Computed properties of MgZrH3 (Cmcm)

The starting structure is that of ZrCoH3 (Cmcm), with Co replaced by Mg.

PBEsol: plane-wave DFT (VASP), gave the structure

Computing times, on virtual CPUs of a shared server
Method | k-points | One run
PBEsol (VASP) | 10×10×6 | 4.5 min on 2 CPUs
SCAN (VASP) | 10×10×6 | 7.9 min on 8 CPUs
One run is the wall time to compute the 10-atom cell from scratch, at fixed geometry with those k-points, plus any analysis of its bands, orbitals and charges, which differs between methods.

A machine-learned potential finds that this structure, once disturbed, distorts and gains at least 49 meV per atom. The density of states is a broadened average over interpolated bands, and can be 20% or more from the value at the Fermi level itself.

The crystal is orthorhombic (Cmcm). Its primitive cell in extended XYZ format, in Å:
10
Lattice="1.6086 -6.077 0 1.6086 6.077 0 0 0 5.2548" pbc="T T T"
H 1.609 0.308 3.941
H 1.609 3.832 2.579
H 1.609 3.832 0.048
H 1.609 -3.832 5.207
H 1.609 -3.832 2.675
H 1.609 -0.308 1.314
Mg 1.609 5.341 3.941
Mg 1.609 -5.341 1.314
Zr 1.609 -2.246 1.314
Zr 1.609 2.246 3.941

Property | PBEsol
Formation energy (eV/atom) | −0.306
Volume per atom (Å³) | 10.27
Density of states at E_F (states/eV per atom) | 0.27

It has no band gap in PBEsol, and the states at the Fermi level are mainly Zr d. The machine-learned potential SevenNet-l3i5 has no result, as it relaxes the parent to another structure.